Tetragonal HfTa2V3C6 from first principles

This crystal was modelled from HfTa2Nb3C6 (P4/mmm; itself made from TaC by substitution) by replacing Nb by V.

Our DFT code relaxed the cell in r2SCAN, with our DFT code's soft PAW datasets, plane waves to 500 eV, Gaussian smearing of 0.1 eV. A copy was also relaxed with the hybrid HSE06 (our DFT code) and PBEsol (our DFT code).

Computing times, on virtual CPUs of a shared Intel Xeon server
Method | k-points | One run
r2SCAN (our DFT code) | 11×11×3 | 81 s on 1 CPU
r2SCAN (VASP) | 11×11×3 | not given
PBEsol (our DFT code) | 11×11×3 | 43 s on 1 CPU
r2SCAN+D3(BJ)-ATM (our DFT code) | 11×11×3 | 52 s on 1 CPU
HSE06 (our DFT code) | 10×10×3 | 97 s on 6 CPUs
HISS (our DFT code) | 10×10×3 | 82 s on 6 CPUs
PBEsol+DMFT (w2dynamics) | 12×12×4 | not given
One run is the wall time to compute the 12-atom cell from scratch, at fixed geometry with those k-points, plus any analysis of its bands, orbitals and charges, which differs between methods. DMFT's k-points and times are for primitive cells, which can have fewer atoms, and one run covers its bands and all the iterations of its loop.

The formation energy's elemental references include diamond-cubic C. HSE06 tends to make a metal's bands too wide and its moments too large, so a GGA is often nearer to measurement. The density of states is a broadened average over interpolated bands, and can be 20% or more from the value at the Fermi level itself.

The crystal is tetragonal (P4/mmm). Its primitive cell in JSON:
{"lattice_angstrom": [[3.0906, 0.0, 0.0], [0.0, 3.0906, 0.0], [0.0, 0.0, 13.0339]], "species": ["C", "C", "C", "C", "C", "C", "V", "V", "V", "Hf", "Ta", "Ta"], "fractional": [[0.0, 0.0, 0.0], [0.5, 0.5, 0.1697], [0.0, 0.0, 0.3338], [0.5, 0.5, 0.5], [0.0, 0.0, 0.6662], [0.5, 0.5, 0.8303], [0.0, 0.0, 0.8332], [0.0, 0.0, 0.1668], [0.0, 0.0, 0.5], [0.5, 0.5, 0.0], [0.5, 0.5, 0.3349], [0.5, 0.5, 0.6651]]}

Property | Method and value
Formation energy (eV/atom) | r2SCAN gives −0.635, HSE06 gives −0.579, PBEsol gives −0.559
Volume per atom (Å³) | r2SCAN gives 10.37, HSE06 gives 10.22, PBEsol gives 10.18
Bulk modulus (GPa) | PBEsol gives 307
Density of states within 0.4 eV of E_F (states/eV per atom) | r2SCAN gives 0.48, HSE06 gives 0.37, PBEsol gives 0.49

It has no band gap in r2SCAN, and the states at the Fermi level are mainly V d. It has none in HSE06 or HISS either. Dynamical mean-field theory (PBEsol+DMFT in w2dynamics; U = 4.9 eV and J = 0.64 eV on V d) describes the paramagnet at 600 K. Such results depend on U and J. The paramagnet is a Fermi liquid. It has a mass enhancement of 1.2 and no large unscreened d moment.

At 0 K, PBEsol finds an imaginary vibration in a supercell of 384 atoms, which may only come from too few k-points.